Computed properties of MgTi3O6 (R-3)

The starting structure is a calculated one from the Alexandria database (agm002303571).

The geometry is from HSE06 (our DFT code, 420 eV cutoff) under symmetry constraints. Values from r2SCAN (our DFT code), the machine-learned potential SevenNet-l3i5 and r2SCAN+rVV10 (our DFT code) follow a separate relaxation.

Computing times, on virtual CPUs of a shared AMD EPYC server
Method | k-points | One run
HSE06 (our DFT code) | 6×6×6 | 70 s on 2 CPUs
HSE06 (VASP) | 3×3×3 | not given
r2SCAN (our DFT code) | 6×6×6 | 34 s on 1 CPU
r2SCAN+rVV10 (our DFT code) | 6×6×6 | 22 s on 1 CPU
r2SCAN-L (VASP) | 6×6×6 | not given
HISS (our DFT code) | 3×3×3 | 37 s on 1 CPU
SevenNet-l3i5 | n/a | under 1 s on 1 CPU
One run is the wall time to compute the 10-atom cell from scratch, at fixed geometry with those k-points, plus any analysis of its bands, orbitals and charges, which differs between methods. Semilocal runs correct the energies, forces and stresses of HSE06 (VASP) for a coarse k-mesh, and a single run's time leaves them out.

The crystal is trigonal (R-3). Its primitive cell in extended XYZ format, in Å:
10
Lattice="2.5899 1.4953 4.6185 -2.5899 1.4953 4.6185 0 -2.9905 4.6185" pbc="T T T"
O 1.608 0.025 8.197
O -1.608 -0.025 5.659
O -0.783 -1.405 8.197
O 0.783 1.405 5.659
O -0.825 1.38 8.197
O 0.825 -1.38 5.659
Mg 0 0 0
Ti 0 0 6.928
Ti 0 0 9.462
Ti 0 0 4.393

Mg has 6 O at 2.09 Å.

Property | HSE06 | r2SCAN | SevenNet-l3i5 | r2SCAN+rVV10
Band gap (eV) | 1.04 | 0.24 | n/a | 0.22
Formation energy (eV/atom) | −3.006 | −3.139 | −2.860 | −3.190
Volume per atom (Å³) | 10.73 | 10.72 | 11.08 | 10.63
Bulk modulus (GPa) | n/a | n/a | 125 | n/a
Shear modulus (GPa) | n/a | n/a | 57 | n/a
Debye temperature from elasticity (K) | n/a | n/a | 565 | n/a

In HSE06 the gap is indirect. PBEsol in our DFT code disagrees on the shear modulus, giving 83 GPa.

At 0 K, PBEsol in our DFT code finds no imaginary vibration at the zone centre.